Tetragonal Ba3Sr2Bi3 from first principles

This crystal was built from Ba3Ca2Bi3 (P-4m2; itself made from CaBi3 by substitution) by replacing Ca by Sr.

GPAW relaxed the cell in PBE, with GPAW's PBE PAW data sets, plane waves to 500 eV, Gaussian smearing of 0.1 eV. A copy was also relaxed with the machine-learned potential MACE-MPA-0.

Computing times, on virtual CPUs of a shared server
Method | k-points | One run
PBE (GPAW) | 8×8×3 | 98 s on 8 CPUs
MACE-MPA-0 | n/a | under 1 s on 1 CPU
One run is the wall time to compute the 8-atom cell from scratch, at fixed geometry with those k-points, plus any analysis of its bands, orbitals and charges, which differs between methods.

A machine-learned potential finds that this structure, once disturbed, distorts and gains at least 83 meV per atom. The density of states is a broadened average over interpolated bands, and can be 20% or more from the value at the Fermi level itself.

Method | Formation energy (eV/atom) | Volume per atom (Å³) | Density of states at E_F (states/eV per atom)
PBE | −0.664 | 43.67 | 0.61
MACE-MPA-0 | −0.680 | 43.55 | n/a

It has no band gap in PBE.

At 0 K, MACE-MPA-0 finds a vibration that is very soft or unstable.

data_Ba3Sr2Bi3
_symmetry_space_group_name_H-M 'P-4m2'
_symmetry_Int_Tables_number 115
_cell_length_a 5.034
_cell_length_b 5.034
_cell_length_c 13.788
_cell_angle_alpha 90
_cell_angle_beta 90
_cell_angle_gamma 90
loop_
_atom_site_label
_atom_site_fract_x
_atom_site_fract_y
_atom_site_fract_z
Sr1 0.5 0.5 0
Sr2 0.5 0.5 0.5
Ba1 0 0.5 0.23
Ba2 0 0 0.5
Bi1 0 0 0
Bi2 0.5 0 0.321